Relaxed structures: Cu2InGaS4

In Cu2InGaS4, every In atom was replaced by Al, Y or Tl. Each began in the structure of Cu2InGaS4, and the atoms and the lattice relaxed within its symmetry.

Cu2InGaS4 (I-4), relaxed in PBEsol (GPAW):
{"group": "I-4", "cell": {"a": 5.394, "c": 10.819}, "sites": [["Cu", "2a", 0, 0, 0], ["Cu", "2c", 0, 0.5, 0.25], ["Ga", "2d", 0, 0.5, 0.75], ["In", "2b", 0, 0, 0.5], ["S", "8g", 0.2316, 0.2364, 0.1307]]}

Cu2AlGaS4 (I-4), relaxed in PBEsol (GPAW):
{"group": "I-4", "cell": {"a": 5.291, "c": 10.509}, "sites": [["Al", "2b", 0, 0, 0.5], ["Cu", "2a", 0, 0, 0], ["Cu", "2c", 0, 0.5, 0.25], ["Ga", "2d", 0, 0.5, 0.75], ["S", "8g", 0.2469, 0.7481, 0.3765]]}

Cu2YGaS4 (I-4), held on the lattice of Cu2InGaS4, relaxed in PBEsol (GPAW):
{"group": "I-4", "cell": {"a": 5.395, "c": 10.819}, "sites": [["Cu", "2a", 0, 0, 0], ["Cu", "2c", 0, 0.5, 0.25], ["Ga", "2d", 0, 0.5, 0.75], ["S", "8g", 0.2236, 0.2256, 0.1353], ["Y", "2b", 0, 0, 0.5]]}
